Crystal record: CoPtNi2Al4 (I4mm)

The starting structure is that of NiAl (Pm-3m), with 1/4 of the Ni replaced by Pt and 1/4 of the Ni replaced by Co in one ordered arrangement.

Structure relaxed by PBEsol in our DFT code. Relaxed separately: the hybrid HSE06 (our DFT code) and the machine-learned potential PET-OMat-S.

Computing times, on virtual CPUs of a shared AMD EPYC server
Method | k-points | One run
PBEsol (our DFT code) | 9×9×9 | 42 s on 1 CPU
MS-B86bl (VASP) | 9×9×9 | not given
r2SCAN (our DFT code) | 9×9×9 | 37 s on 1 CPU
HSE06 (our DFT code) | 7×7×7 | 64 s on 4 CPUs
HISS (our DFT code) | 7×7×7 | 75 s on 4 CPUs
RPA@r2SCAN (VASP) | n/a | not given
PET-OMat-S | n/a | under 1 s on 1 CPU
One run is the wall time to compute the 8-atom cell from scratch, at fixed geometry with those k-points, plus any analysis of its bands, orbitals and charges, which differs between methods. The RPA's time for a cell covers about twenty starts of its program, on the primitive cell and several k-meshes, which count as one run.

The properties listed below are for a state with no moment on Co or Ni. HSE06 tends to make a metal's bands too wide and its moments too large, so a GGA is often nearer to measurement. The density of states is a broadened average over interpolated bands, and can be 20% or more from the value at the Fermi level itself.

{"space_group": "I4mm (No. 107)", "abc_angstrom": [4.034, 4.034, 12.108], "angles": [90, 90, 90], "sites": [["Al", "4b", 0, 0.5, 0.3819], ["Al", "4b", 0, 0.5, 0.1172], ["Co", "2a", 0, 0, 0.4989], ["Ni", "2a", 0, 0, 0.0003], ["Ni", "2a", 0, 0, 0.2566], ["Pt", "2a", 0, 0, 0.746]]}

At 0 K, PBEsol finds no imaginary vibration at the zone centre, though HSE06 finds it unstable against strain. The RPA's numerical error is about 5 meV per atom in a crystal with a clear gap and 15 in one without, or at times three times that, so it doesn't resolve smaller differences. Its formation energies count from magnetic elements whose own energies can be 0.1 to 0.2 eV per atom off. In RPA@r2SCAN (VASP), at the PBEsol geometry and so with some strain energy, this crystal's formation energy from the elements is −0.664 eV/atom.

Formation energy (eV/atom): PBEsol gives −0.715, HSE06 gives −0.720, PET-OMat-S gives −0.704
Volume per atom (Å³): PBEsol gives 12.31, HSE06 gives 12.33, PET-OMat-S gives 12.68
Bulk modulus (GPa): PBEsol gives 183, PET-OMat-S gives 163
Density of states at E_F (states/eV per atom): PBEsol gives 0.61, HSE06 gives 0.33
Shear modulus (GPa): PBEsol gives 58, PET-OMat-S gives 52

It has no band gap in PBEsol, and the states at the Fermi level are mainly Ni d and Co d. It has none in HSE06 or HISS either. The force field EAM has no result, as it relaxes the crystal to another structure.